Relaxed structures: RhCo3Ni2Al6

Films of RhCo3Ni2Al6 with (001) faces were cut to different thicknesses. Each has the bulk's composition, and bare surfaces. Indices refer to the conventional cell of the ordered crystal (C2/m). On the tetragonal axes of the simpler crystal in which Ni and Rh aren't told apart, (001) is of the type {111}. The in-plane lattice was held at the bulk's, and all atoms relaxed.

RhCo3Ni2Al6 (C2/m), spin-polarized, relaxed in PBEsol:
{"group": "C2/m", "cell": {"a": 8.146, "b": 5.702, "c": 6.417, "beta": 108.12}, "sites": [["Al", "4f", 0.25, 0.25, 0.5], ["Al", "8j", 0.0836, 0.2544, 0.8381], ["Co", "2d", 0, 0.5, 0.5], ["Co", "4i", 0.1662, 0, 0.1657], ["Ni", "4i", 0.1701, 0.5, 0.1673], ["Rh", "2c", 0, 0, 0.5]]}

RhCo3Ni2Al6 (C2/m), spin-polarized, relaxed in r2SCAN (doubtful):
{"group": "C2/m", "cell": {"a": 8.186, "b": 5.707, "c": 6.433, "beta": 107.62}, "sites": [["Al", "4f", 0.25, 0.25, 0.5], ["Al", "8j", 0.0829, 0.2539, 0.837], ["Co", "2d", 0, 0.5, 0.5], ["Co", "4i", 0.1673, 0, 0.1649], ["Ni", "4i", 0.1696, 0.5, 0.1672], ["Rh", "2c", 0, 0, 0.5]]}

The (001) surface of RhCo3Ni2Al6 (C2/m), 6.1 Å film, spin-polarized, relaxed in PBEsol:
12
Lattice="4.9715 0 0 -1.7018 4.6711 0 0 0 17.1242" pbc="T T F"
Al 1.639 0.625 6.431
Al 3.243 2.917 6.431
Co 4.103 0.608 6.641
Ni 0.776 2.937 6.607
Al -0.034 1.763 8.562
Co 2.452 1.763 8.562
Rh -0.884 4.099 8.562
Al 1.601 4.099 8.562
Ni 4.128 0.59 10.518
Co 0.801 2.919 10.484
Al 1.661 0.61 10.693
Al 3.265 2.902 10.693

The (001) surface of RhCo3Ni2Al6 (C2/m), 6.1 Å film, spin-polarized, relaxed in r2SCAN (doubtful):
12
Lattice="4.9897 -0.0098 0 -1.7172 4.6849 0 0 0 17.1242" pbc="T T F"
Al 1.648 0.62 6.437
Al 3.254 2.914 6.437
Co 4.122 0.597 6.579
Ni 0.78 2.937 6.607
Al -0.037 1.767 8.562
Co 2.458 1.763 8.562
Rh -0.896 4.11 8.562
Al 1.599 4.105 8.562
Ni 4.135 0.588 10.517
Co 0.793 2.928 10.545
Al 1.662 0.611 10.687
Al 3.267 2.905 10.687

The (001) surface of RhCo3Ni2Al6 (C2/m), 12.2 Å film, spin-polarized, relaxed in PBEsol:
24
Lattice="4.9715 0 0 -1.7018 4.6711 0 0 0 23.2232" pbc="T T F"
Al 1.631 0.63 6.414
Al 3.236 2.923 6.414
Ni 0.769 2.941 6.61
Co 4.095 0.613 6.655
Al -0.04 1.77 8.558
Co 2.436 1.775 8.62
Rh -0.886 4.1 8.583
Al 1.593 4.102 8.558
Al 1.639 0.618 10.623
Ni 4.127 0.591 10.598
Co 0.77 2.941 10.614
Al 3.25 2.92 10.623
Al -0.071 1.765 12.6
Ni 2.412 1.791 12.626
Co -0.904 4.113 12.609
Al 1.587 4.134 12.6
Co 4.103 0.608 14.604
Rh 0.752 2.954 14.64
Al 1.607 0.612 14.666
Al 3.244 2.951 14.666
Co 2.444 1.769 16.568
Ni -0.904 4.112 16.613
Al -0.063 1.752 16.809
Al 1.602 4.131 16.809

The (001) surface of RhCo3Ni2Al6 (C2/m), 12.2 Å film, spin-polarized, relaxed in r2SCAN (doubtful):
24
Lattice="4.9897 -0.0098 0 -1.7172 4.6849 0 0 0 23.2232" pbc="T T F"
Al 1.69 0.601 6.422
Al 3.286 2.881 6.422
Co 4.165 0.568 6.559
Ni 0.813 2.913 6.576
Al -0.005 1.756 8.531
Al 1.621 4.078 8.531
Co 2.495 1.736 8.585
Rh -0.872 4.093 8.562
Al 1.657 0.604 10.617
Ni 4.147 0.58 10.576
Co 0.793 2.928 10.593
Al 3.272 2.911 10.617
Al -0.089 1.781 12.606
Ni 2.412 1.795 12.648
Co -0.942 4.142 12.63
Al 1.569 4.149 12.606
Co 4.063 0.639 14.638
Al 1.574 0.629 14.692
Rh 0.724 2.976 14.661
Al 3.221 2.981 14.692
Ni -0.962 4.156 16.647
Co 2.394 1.807 16.664
Al -0.122 1.783 16.801
Al 1.555 4.179 16.801

The (001) surface of RhCo3Ni2Al6 (C2/m), 18.3 Å film, spin-polarized, relaxed in PBEsol:
36
Lattice="4.9715 0 0 -1.7018 4.6711 0 0 0 29.3221" pbc="T T F"
Al 1.633 0.629 6.413
Al 3.238 2.921 6.413
Ni 0.771 2.94 6.614
Co 4.098 0.611 6.661
Al -0.035 1.769 8.563
Co 2.441 1.771 8.618
Rh -0.883 4.098 8.585
Al 1.596 4.099 8.563
Al 1.642 0.616 10.626
Ni 4.131 0.589 10.599
Co 0.773 2.939 10.618
Al 3.253 2.917 10.626
Al -0.074 1.761 12.601
Ni 2.411 1.792 12.634
Co -0.901 4.111 12.628
Al 1.59 4.137 12.601
Al 1.601 0.619 14.661
Co 4.087 0.619 14.661
Rh 0.75 2.955 14.661
Al 3.236 2.955 14.661
Al -0.089 1.772 16.722
Co 2.402 1.799 16.694
Ni -0.91 4.117 16.688
Al 1.574 4.148 16.722
Al 1.56 0.622 18.696
Ni 4.043 0.65 18.723
Co 0.727 2.971 18.704
Al 3.219 2.992 18.696
Rh 2.384 1.811 20.737
Co -0.94 4.138 20.704
Al -0.095 1.811 20.76
Al 1.536 4.141 20.76
Co 4.076 0.627 22.661
Ni 0.729 2.97 22.708
Al 1.569 0.61 22.909
Al 3.234 2.988 22.909
